Crystal record: Cs5AuAsP (R3m)

Cs5AuAsP was derived from Cs5AuAs2 (R-3m) by replacing 50% of the As by P in an ordered pattern.

The geometry is from HSE06 (VASP, 450 eV cutoff) under symmetry constraints. Values from r2SCAN (VASP) and the machine-learned potential PET-OMAD-S follow a separate relaxation.

Computing times, on virtual CPUs of a shared Intel Xeon server
Method | k-points | One run
HSE06 (VASP) | 2×2×2 | 9.2 min on 1 CPU
r2SCAN (VASP) | 5×5×5 | 5.4 min on 1 CPU
mBJ (VASP) | 5×5×5 | 5.8 min on 1 CPU
DD-r2SCANH (VASP) | 3×3×3 | 2.3 min on 12 CPUs
PET-OMAD-S | n/a | under 1 s on 1 CPU
One run is the wall time to compute the 8-atom cell from scratch, at fixed geometry with those k-points, plus any analysis of its bands, orbitals and charges, which differs between methods. One run of DD-r2SCANH (VASP) leaves out the run for its permittivity. Semilocal runs correct the energies, forces and stresses of HSE06 (VASP) for a coarse k-mesh, and a single run's time leaves them out.

The formation energy's elemental references include orthorhombic P. The HSE06 k-mesh is coarse, which can put its gap about 0.1 eV off. A review of the runs doubts the band gap from LDA (Quantum ESPRESSO), as the result may owe much to the strain of another method's geometry.

data_Cs5AuAsP
_symmetry_space_group_name_H-M 'R3m'
_symmetry_Int_Tables_number 160
_cell_length_a 6.23
_cell_length_b 6.23
_cell_length_c 28.33
_cell_angle_alpha 90
_cell_angle_beta 90
_cell_angle_gamma 120
loop_
_atom_site_label
_atom_site_fract_x
_atom_site_fract_y
_atom_site_fract_z
P1 0 0 0.5877
As1 0 0 0.4142
Cs1 0 0 0.9992
Cs2 0 0 0.8634
Cs3 0 0 0.1351
Cs4 0 0 0.7147
Cs5 0 0 0.2822
Au1 0 0 0.5035

Band gap (eV): HSE06 gives 1.44, r2SCAN gives 1.03
Formation energy (eV/atom): HSE06 gives −0.376, r2SCAN gives −0.499, PET-OMAD-S gives −0.389
Volume per atom (Å³): HSE06 gives 39.67, r2SCAN gives 39.34, PET-OMAD-S gives 36.87
Bulk modulus (GPa): HSE06 gives 17, r2SCAN gives 18, PET-OMAD-S gives 18

In HSE06 the gap is indirect; the valence edge is mainly As p, P p and Au d; the conduction edge is mainly Cs d and Au p. LDA in the program Quantum ESPRESSO disagrees on the band gap, giving 0.59 eV.

At 0 K, PBEsol in the program VASP finds no imaginary vibration at the zone centre, though PET-OMAD-S finds a vibration that is very soft or unstable.